Relaxed structures: MnRh5

Superlattices of MnRh5 and MnIr5 were built with (100) interfaces. Each has n planes of Rh and then n of Ir, and n was varied. Each stands free: its atoms and lattice relaxed, so the two kinds of layer share one in-plane lattice. The two pure crystals are given unstrained, in the same structure.

MnRh5 (Cmmm), spin-polarized, relaxed in PBEsol (GPAW):
{"group": "Cmmm", "cell": {"a": 3.768, "b": 11.279, "c": 3.77}, "sites": [["Mn", "2a", 0, 0, 0], ["Rh", "2c", 0, 0.5, 0.5], ["Rh", "4i", 0, 0.3357, 0], ["Rh", "4j", 0, 0.1649, 0.5]]}
